Relaxed structures: Ga3P2As

In Ga3P2As, every Ga atom was replaced by Al or In. Each began in the structure of Ga3P2As, and the atoms and the lattice relaxed within its symmetry.

Ga3P2As (P63mc), relaxed in r2SCAN (our DFT code):
{"group": "P6_3mc", "cell": {"a": 3.892, "c": 19.266}, "sites": [["As", "2b", "1/3", "2/3", 0.1243], ["Ga", "2b", "1/3", "2/3", 0.3334], ["Ga", "2b", "1/3", "2/3", 0.6699], ["Ga", "2b", "1/3", "2/3", 0.9969], ["P", "2b", "1/3", "2/3", 0.4566], ["P", "2b", "1/3", "2/3", 0.7928]]}

Ga3P2As (P63mc), relaxed in PBEsol (our DFT code):
{"group": "P6_3mc", "cell": {"a": 3.883, "c": 19.218}, "sites": [["As", "2b", "1/3", "2/3", 0.1243], ["Ga", "2b", "1/3", "2/3", 0.3334], ["Ga", "2b", "1/3", "2/3", 0.6701], ["Ga", "2b", "1/3", "2/3", 0.9968], ["P", "2b", "1/3", "2/3", 0.4566], ["P", "2b", "1/3", "2/3", 0.7929]]}

Ga3P2As (P63mc), relaxed in LDA (VASP):
{"group": "P6_3mc", "cell": {"a": 3.852, "c": 19.073}, "sites": [["As", "2b", "1/3", "2/3", 0.1242], ["Ga", "2b", "1/3", "2/3", 0.3334], ["Ga", "2b", "1/3", "2/3", 0.6701], ["Ga", "2b", "1/3", "2/3", 0.9968], ["P", "2b", "1/3", "2/3", 0.4566], ["P", "2b", "1/3", "2/3", 0.7929]]}

Ga3P2As (P63mc), relaxed in vdW-DF2 (SIESTA):
{"group": "P6_3mc", "cell": {"a": 4.051, "c": 20.079}, "sites": [["As", "2b", "1/3", "2/3", 0.1245], ["Ga", "2b", "1/3", "2/3", 0.3334], ["Ga", "2b", "1/3", "2/3", 0.6701], ["Ga", "2b", "1/3", "2/3", 0.9967], ["P", "2b", "1/3", "2/3", 0.4564], ["P", "2b", "1/3", "2/3", 0.7929]]}

Al3P2As (P63mc), relaxed in PBEsol (our DFT code):
{"group": "P6_3mc", "cell": {"a": 3.907, "c": 19.262}, "sites": [["Al", "2b", "1/3", "2/3", 0.3333], ["Al", "2b", "1/3", "2/3", 0.6699], ["Al", "2b", "1/3", "2/3", 0.9966], ["As", "2b", "1/3", "2/3", 0.1242], ["P", "2b", "1/3", "2/3", 0.4568], ["P", "2b", "1/3", "2/3", 0.7932]]}

Al3P2As (P63mc), relaxed in LDA (VASP):
{"group": "P6_3mc", "cell": {"a": 3.887, "c": 19.172}, "sites": [["Al", "2b", "1/3", "2/3", 0.3333], ["Al", "2b", "1/3", "2/3", 0.6699], ["Al", "2b", "1/3", "2/3", 0.9966], ["As", "2b", "1/3", "2/3", 0.1242], ["P", "2b", "1/3", "2/3", 0.4568], ["P", "2b", "1/3", "2/3", 0.7932]]}

Al3P2As (P63mc), relaxed in vdW-DF2 (SIESTA):
{"group": "P6_3mc", "cell": {"a": 4.011, "c": 19.829}, "sites": [["Al", "2b", "1/3", "2/3", 0.3334], ["Al", "2b", "1/3", "2/3", 0.6701], ["Al", "2b", "1/3", "2/3", 0.9966], ["As", "2b", "1/3", "2/3", 0.1244], ["P", "2b", "1/3", "2/3", 0.4565], ["P", "2b", "1/3", "2/3", 0.7931]]}

In3P2As (P63mc), relaxed in r2SCAN (our DFT code):
{"group": "P6_3mc", "cell": {"a": 4.215, "c": 20.782}, "sites": [["As", "2b", "1/3", "2/3", 0.1242], ["In", "2b", "1/3", "2/3", 0.3333], ["In", "2b", "1/3", "2/3", 0.6697], ["In", "2b", "1/3", "2/3", 0.997], ["P", "2b", "1/3", "2/3", 0.4569], ["P", "2b", "1/3", "2/3", 0.793]]}

In3P2As (P63mc), relaxed in PBEsol (our DFT code):
{"group": "P6_3mc", "cell": {"a": 4.195, "c": 20.685}, "sites": [["As", "2b", "1/3", "2/3", 0.1241], ["In", "2b", "1/3", "2/3", 0.3333], ["In", "2b", "1/3", "2/3", 0.6698], ["In", "2b", "1/3", "2/3", 0.9968], ["P", "2b", "1/3", "2/3", 0.4568], ["P", "2b", "1/3", "2/3", 0.7931]]}

In3P2As (P63mc), relaxed in vdW-DF2 (SIESTA):
{"group": "P6_3mc", "cell": {"a": 4.382, "c": 21.707}, "sites": [["As", "2b", "1/3", "2/3", 0.1241], ["In", "2b", "1/3", "2/3", 0.3334], ["In", "2b", "1/3", "2/3", 0.6701], ["In", "2b", "1/3", "2/3", 0.9969], ["P", "2b", "1/3", "2/3", 0.4565], ["P", "2b", "1/3", "2/3", 0.793]]}

Al3P2As (P63mc), held on the lattice of Ga3P2As, relaxed in r2SCAN (our DFT code):
{"group": "P6_3mc", "cell": {"a": 3.892, "c": 19.266}, "sites": [["Al", "2b", "1/3", "2/3", 0.3334], ["Al", "2b", "1/3", "2/3", 0.6698], ["Al", "2b", "1/3", "2/3", 0.9969], ["As", "2b", "1/3", "2/3", 0.1242], ["P", "2b", "1/3", "2/3", 0.4567], ["P", "2b", "1/3", "2/3", 0.793]]}

Al3P2As (P63mc), held on the lattice of Ga3P2As, relaxed in PBEsol (our DFT code):
{"group": "P6_3mc", "cell": {"a": 3.883, "c": 19.218}, "sites": [["Al", "2b", "1/3", "2/3", 0.3334], ["Al", "2b", "1/3", "2/3", 0.67], ["Al", "2b", "1/3", "2/3", 0.9967], ["As", "2b", "1/3", "2/3", 0.1241], ["P", "2b", "1/3", "2/3", 0.4567], ["P", "2b", "1/3", "2/3", 0.7932]]}

Al3P2As (P63mc), held on the lattice of Ga3P2As, relaxed in LDA (VASP):
{"group": "P6_3mc", "cell": {"a": 3.852, "c": 19.074}, "sites": [["Al", "2b", "1/3", "2/3", 0.3334], ["Al", "2b", "1/3", "2/3", 0.67], ["Al", "2b", "1/3", "2/3", 0.9967], ["As", "2b", "1/3", "2/3", 0.124], ["P", "2b", "1/3", "2/3", 0.4567], ["P", "2b", "1/3", "2/3", 0.7931]]}

Al3P2As (P63mc), held on the lattice of Ga3P2As, relaxed in vdW-DF2 (SIESTA):
{"group": "P6_3mc", "cell": {"a": 4.051, "c": 20.079}, "sites": [["Al", "2b", "1/3", "2/3", 0.3334], ["Al", "2b", "1/3", "2/3", 0.6701], ["Al", "2b", "1/3", "2/3", 0.9966], ["As", "2b", "1/3", "2/3", 0.1245], ["P", "2b", "1/3", "2/3", 0.4564], ["P", "2b", "1/3", "2/3", 0.793]]}
